Crystal record: V2Ru3Zn (P4/mmm)

The starting structure is a calculated one from the Open Quantum Materials Database.

How was it computed?
The geometry is from r2SCAN (our DFT code, 500 eV cutoff) under symmetry constraints. Values from the hybrid HSE06 (our DFT code) follow a separate relaxation.

Computing times, on virtual CPUs of a shared AMD EPYC server
Method | k-points | One run
r2SCAN (our DFT code) | 13×13×5 | 37 s on 1 CPU
r2SCAN+rVV10 (VASP) | 13×13×5 | not given
OFR2 (VASP) | 13×13×5 | not given
HSE06 (our DFT code) | 11×11×4 | 27 s on 6 CPUs
One run is the wall time to compute the 6-atom cell from scratch, at fixed geometry with those k-points, plus any analysis of its bands, orbitals and charges, which differs between methods.

The plasma energy is the unscreened one, from the bands' slopes on the Fermi surface, which was sampled on a fine grid of its own, and not on the k-mesh. It is not the plasmon's energy, which is shifted by transitions between bands. Among metals that have been measured, Drude fits to optical data mostly come within 10% of such values for simple and noble metals. They are up to about 40% lower for transition metals and their compounds, and lower still for strongly correlated ones. The mean over directions is a root mean square, and can be far from the value in any one direction: here the values in the basal plane and along c differ by a factor of up to 3.4. The resistivity is only the part that phonons cause in a perfect, ordered crystal, by the Boltzmann equation with harmonic phonons and no thermal expansion. In tests, half of 74 compounds measured 1.1 to 2 times r2SCAN's value, or 1.2 to 2.1 times PBEsol's, in part from their defects. A quarter measured more, carbides often several times as much, and a few about a third less than was computed. The mean over directions is the inverse of the mean conductivity, and is near a polycrystal's value. HSE06 tends to make a metal's bands too wide and its moments too large, so a GGA is often nearer to measurement.

What does the calculation predict?
Property | Method and value
Formation energy (eV/atom) | r2SCAN gives −0.373, HSE06 gives −0.493
Volume per atom (Å³) | r2SCAN gives 13.36, HSE06 gives 13.27
Resistivity from phonons at 300 K (mean over directions), in μΩ cm | r2SCAN gives 35.5
Drude plasma energy (mean over directions), in eV | r2SCAN gives 3.43

It has no band gap in r2SCAN, and the states at the Fermi level are mainly V d and Ru d. It has none in HSE06 either.

What is known of its stability?
At 0 K, r2SCAN finds no imaginary vibration in a supercell of 192 atoms.

Where are the atoms?
The crystal is tetragonal (P4/mmm). Its primitive cell in POSCAR format:
V2Ru3Zn
1.0
2.9916 0 0
0 2.9916 0
0 0 8.9592
V Zn Ru
2 1 3
Direct
0 0 0.1745
0 0 0.8255
0 0 0.5
0.5 0.5 0
0.5 0.5 0.3219
0.5 0.5 0.6781